Relaxed structures: SiO2

Biaxial strain was applied to SiO2 in the (0001) plane. Positive strain is tensile. The atoms and the rest of the lattice relaxed, so that the only stress is the imposed one.

SiO2 (P3221), -1.5% biaxial strain in the (0001) plane, relaxed in PBEsol (VASP):
{"group": "P3_221", "cell": {"a": 4.884, "c": 5.468}, "sites": [["O", "6c", 0.1362, 0.7256, 0.5524], ["Si", "3a", 0, 0.4663, "1/3"]]}

SiO2 (P3221), -3% biaxial strain in the (0001) plane, relaxed in PBEsol (VASP):
{"group": "P3_221", "cell": {"a": 4.81, "c": 5.486}, "sites": [["O", "6c", 0.1262, 0.7185, 0.5568], ["Si", "3a", 0, 0.4624, "1/3"]]}

SiO2 (P3221), -4.5% biaxial strain in the (0001) plane, relaxed in PBEsol (VASP):
{"group": "P3_221", "cell": {"a": 4.736, "c": 5.506}, "sites": [["O", "6c", 0.1166, 0.712, 0.5604], ["Si", "3a", 0, 0.4589, "1/3"]]}

SiO2 (P3221), -4.5% biaxial strain in the (0001) plane, other dimensions held, relaxed in PBEsol (VASP):
{"group": "P3_221", "cell": {"a": 4.736, "c": 5.453}, "sites": [["O", "6c", 0.1141, 0.7101, 0.5626], ["Si", "3a", 0, 0.4573, "1/3"]]}
